Relaxed structures: In5PAs2Sb2

Biaxial strain was applied to In5PAs2Sb2 in the (001) plane. Positive strain is tensile. Indices refer to the conventional cell of the ordered crystal (Imm2). The atoms and the rest of the lattice relaxed, so that the only stress is the imposed one.

In5PAs2Sb2 (Imm2), -1.5% biaxial strain in the (001) plane, relaxed in PBE (VASP):
{"group": "Imm2", "cell": {"a": 4.404, "b": 21.983, "c": 6.416}, "sites": [["As", "4d", 0, 0.1986, 0.0006], ["In", "2b", 0, 0.5, 0.2723], ["In", "4d", 0, 0.096, 0.228], ["In", "4d", 0, 0.2932, 0.2612], ["P", "2a", 0, 0, 0.9955], ["Sb", "4d", 0, 0.3982, 0.0013]]}

In5PAs2Sb2 (Imm2), +1.5% biaxial strain in the (001) plane, relaxed in PBE (VASP):
{"group": "Imm2", "cell": {"a": 4.538, "b": 22.653, "c": 6.218}, "sites": [["As", "4d", 0, 0.1984, 0.0003], ["In", "2b", 0, 0.5, 0.2725], ["In", "4d", 0, 0.096, 0.228], ["In", "4d", 0, 0.2932, 0.2612], ["P", "2a", 0, 0, 0.9956], ["Sb", "4d", 0, 0.3982, 0.0015]]}

In5PAs2Sb2 (Imm2), +3% biaxial strain in the (001) plane, relaxed in PBE (VASP):
{"group": "Imm2", "cell": {"a": 4.605, "b": 22.987, "c": 6.115}, "sites": [["As", "4d", 0, 0.1983, 0.0001], ["In", "2b", 0, 0.5, 0.2726], ["In", "4d", 0, 0.096, 0.228], ["In", "4d", 0, 0.2931, 0.2612], ["P", "2a", 0, 0, 0.9955], ["Sb", "4d", 0, 0.3982, 0.0016]]}

In5PAs2Sb2 (Imm2), +3% biaxial strain in the (001) plane, other dimensions held, relaxed in PBE (VASP):
{"group": "Imm2", "cell": {"a": 4.605, "b": 22.987, "c": 6.319}, "sites": [["As", "4d", 0, 0.1987, 0.0005], ["In", "2b", 0, 0.5, 0.2726], ["In", "4d", 0, 0.0961, 0.2282], ["In", "4d", 0, 0.2935, 0.2607], ["P", "2a", 0, 0, 0.9966], ["Sb", "4d", 0, 0.3985, 0.0009]]}
